Crystal record: Ba2GaO3Br (P4/nmm)

Ba2GaO3Br was modelled from Ba2InO3Br (P4/nmm) by replacing In by Ga.

How was it computed?
We optimised the atoms and lattice with plane-wave r2SCAN in our DFT code, keeping the symmetry. We then ran G0W0@PBE (VASP) on the result. For comparison we relaxed it with PBEsol (our DFT code).

Computing times, on virtual CPUs of a shared AMD EPYC server
Method | k-points | One run
r2SCAN (our DFT code) | 6×6×2 | 58 s on 1 CPU
PBEsol (our DFT code) | 6×6×2 | 29 s on 1 CPU
r2SCAN+D3(BJ) (our DFT code) | 6×6×2 | 41 s on 1 CPU
DD-r2SCANH (our DFT code) | 3×3×1 | 47 s on 1 CPU
HSE06 (our DFT code) | 4×4×1 | 68 s on 1 CPU
G0W0@PBE (VASP) | 4×4×1 | not given
evGW0@r2SCAN (VASP) | 4×4×1 | not given
One run is the wall time to compute the 14-atom cell from scratch, at fixed geometry with those k-points, plus any analysis of its bands, orbitals and charges, which differs between methods. One run of DD-r2SCANH (our DFT code) leaves out the run for its permittivity. Semilocal runs correct the energies, forces and stresses of HSE06 (our DFT code) for a coarse k-mesh, and a single run's time leaves them out.

The G0W0@PBE gap is rough, as its basis and k-mesh aren't fully converged. The formation energy's elemental references include the Br2 molecule.

Where are the atoms?
The crystal is tetragonal (P4/nmm). Its primitive cell in fractional coordinates:
a, b, c = 4.028, 4.028, 16.402 Å; α, β, γ = 90°, 90°, 90°
O 0.5 0 0.9238
O 0 0.5 0.0762
O 0 0 0.2121
O 0.5 0.5 0.7879
O 0.5 0.5 0.2121
O 0 0 0.7879
Br 0.5 0 0.5838
Br 0 0.5 0.4162
Ga 0.5 0 0.8101
Ga 0 0.5 0.1899
Ba 0.5 0 0.0886
Ba 0 0.5 0.9114
Ba 0.5 0 0.3228
Ba 0 0.5 0.6772

What does the calculation predict?
Method | Band gap (eV) | Formation energy (eV/atom) | Volume per atom (Å³) | Mean static permittivity
r2SCAN | 2.26 | −2.584 | 19.01 | 16.1
G0W0@PBE | 3.06 | n/a | n/a | n/a
PBEsol | 1.78 | −2.421 | 18.36 | 16.6

In r2SCAN the gap is indirect; the valence edge is mainly O p. The self-consistent evGW0@r2SCAN in the program VASP gives a band gap of 3.54 eV. The hybrid DD-r2SCANH in our DFT code disagrees on the band gap, giving 4.44 eV.

What is known of its stability?
At 0 K, r2SCAN finds no imaginary vibration at the zone centre, though the machine-learned potential MACE-MPA-0+D3(BJ) finds it unstable, with imaginary vibration in a supercell of 56 atoms (down to 183i cm⁻¹).